Crystal record: In2AuP3 (P3m1)

This crystal was derived from In2AlSb3 (P3m1; itself made from InSb by substitution) by replacing Sb by P, then replacing Al by Au.

How was it computed?
The geometry is from PBEsol (our DFT code, 420 eV cutoff) under symmetry constraints. Values from the machine-learned potential PET-OMAD-S follow a separate relaxation.

Computing times, on virtual CPUs of a shared Intel Xeon (Granite Rapids) server
Method | k-points | One run
PBEsol (our DFT code) | 12×12×4 | 1.7 min on 1 CPU
r2SCAN (VASP) | 12×12×4 | not given
PET-OMAD-S | n/a | under 1 s on 1 CPU
One run is the wall time to compute the 6-atom cell from scratch, at fixed geometry with those k-points, plus any analysis of its bands, orbitals and charges, which differs between methods.

The density of states is a broadened average over interpolated bands, and can be 20% or more from the value at the Fermi level itself. The formation energy's elemental references include orthorhombic P.

What does the calculation predict?
Property | PBEsol | PET-OMAD-S
Formation energy (eV/atom) | 0.006 | −0.003
Volume per atom (Å³) | 23.63 | 23.61
Bulk modulus (GPa) | 74 | 74
Density of states at E_F (states/eV per atom) | 0.49 | n/a
Shear modulus (GPa) | 13 | 17

It has no band gap in PBEsol.

What is known of its stability?
At 0 K, PET-OMAD-S finds no imaginary vibration in a supercell of 24 atoms.

Where are the atoms?
data_In2AuP3
_symmetry_space_group_name_H-M 'P3m1'
_symmetry_Int_Tables_number 156
_cell_length_a 4.089
_cell_length_b 4.089
_cell_length_c 9.788
_cell_angle_alpha 90
_cell_angle_beta 90
_cell_angle_gamma 120
loop_
_atom_site_label
_atom_site_fract_x
_atom_site_fract_y
_atom_site_fract_z
Au1 0.3333 0.6667 0.3218
In1 0 0 0.0102
In2 0.6667 0.3333 0.659
P1 0 0 0.2715
P2 0.3333 0.6667 0.5689
P3 0.6667 0.3333 0.9186